Relaxed structures: LiO2

The crystal structure of LiO2 was changed from Pnnm to fluorite, anatase or rutile. The composition was held, and the atoms and the lattice relaxed within each structure's symmetry.

LiO2 (Pnnm), relaxed in r2SCAN (our DFT code):
{"group": "Pnnm", "cell": {"a": 4.073, "b": 4.833, "c": 2.572}, "sites": [["Li", "2a", 0, 0, 0], ["O", "4g", 0.1202, 0.4083, 0]]}

LiO2 (Pnnm), relaxed in PBEsol (VASP):
{"group": "Pnnm", "cell": {"a": 4.071, "b": 4.833, "c": 2.572}, "sites": [["Li", "2a", 0, 0, 0], ["O", "4g", 0.1211, 0.4076, 0]]}

LiO2 (Pnnm), relaxed in LDA (Quantum ESPRESSO):
{"group": "Pnnm", "cell": {"a": 4.011, "b": 4.728, "c": 2.495}, "sites": [["Li", "2a", 0, 0, 0], ["O", "4g", 0.1219, 0.4067, 0]]}

LiO2 (Pnnm), relaxed in HSEsol (our DFT code):
{"group": "Pnnm", "cell": {"a": 4.099, "b": 4.81, "c": 2.467}, "sites": [["Li", "2a", 0, 0, 0], ["O", "4g", 0.116, 0.409, 0]]}

LiO2 (Pnnm), relaxed in HSE06 (our DFT code):
{"group": "Pnnm", "cell": {"a": 4.132, "b": 4.874, "c": 2.522}, "sites": [["Li", "2a", 0, 0, 0], ["O", "4g", 0.116, 0.41, 0]]}

LiO2 (Fm-3m), unstable to distortion according to a learned potential, relaxed in r2SCAN (our DFT code):
{"group": "Fm-3m", "cell": {"a": 4.568}, "sites": [["Li", "4a", 0, 0, 0], ["O", "8c", 0.25, 0.25, 0.25]]}

LiO2 (Fm-3m), unstable to distortion according to a learned potential, relaxed in PBEsol (VASP):
{"group": "Fm-3m", "cell": {"a": 4.552}, "sites": [["Li", "4a", 0, 0, 0], ["O", "8c", 0.25, 0.25, 0.25]]}

LiO2 (Fm-3m), unstable to distortion according to a learned potential, relaxed in LDA (Quantum ESPRESSO):
{"group": "Fm-3m", "cell": {"a": 4.479}, "sites": [["Li", "4a", 0, 0, 0], ["O", "8c", 0.25, 0.25, 0.25]]}

LiO2 (Fm-3m), unstable to distortion according to a learned potential, relaxed in HSEsol (our DFT code):
{"group": "Fm-3m", "cell": {"a": 4.483}, "sites": [["Li", "4a", 0, 0, 0], ["O", "8c", 0.25, 0.25, 0.25]]}

LiO2 (Fm-3m), unstable to distortion according to a learned potential, relaxed in HSE06 (our DFT code):
{"group": "Fm-3m", "cell": {"a": 4.539}, "sites": [["Li", "4a", 0, 0, 0], ["O", "8c", 0.25, 0.25, 0.25]]}

LiO2 (P42/mnm), unstable to distortion according to a learned potential, relaxed in r2SCAN (our DFT code):
{"group": "P4_2/mnm", "cell": {"a": 3.876, "c": 3.814}, "sites": [["Li", "2a", 0, 0, 0], ["O", "4f", 0.1212, 0.8788, 0.5]]}

LiO2 (P42/mnm), unstable to distortion according to a learned potential, relaxed in PBEsol (VASP):
{"group": "P4_2/mnm", "cell": {"a": 3.835, "c": 3.866}, "sites": [["Li", "2a", 0, 0, 0], ["O", "4f", 0.1233, 0.8767, 0.5]]}

LiO2 (P42/mnm), unstable to distortion according to a learned potential, relaxed in LDA (Quantum ESPRESSO):
{"group": "P4_2/mnm", "cell": {"a": 3.717, "c": 3.809}, "sites": [["Li", "2a", 0, 0, 0], ["O", "4f", 0.1258, 0.8742, 0.5]]}

LiO2 (P42/mnm), unstable to distortion according to a learned potential, relaxed in HSEsol (our DFT code):
{"group": "P4_2/mnm", "cell": {"a": 3.864, "c": 3.762}, "sites": [["Li", "2a", 0, 0, 0], ["O", "4f", 0.1191, 0.8809, 0.5]]}

LiO2 (P42/mnm), unstable to distortion according to a learned potential, relaxed in HSE06 (our DFT code):
{"group": "P4_2/mnm", "cell": {"a": 4.016, "c": 3.742}, "sites": [["Li", "2a", 0, 0, 0], ["O", "4f", 0.1156, 0.8844, 0.5]]}
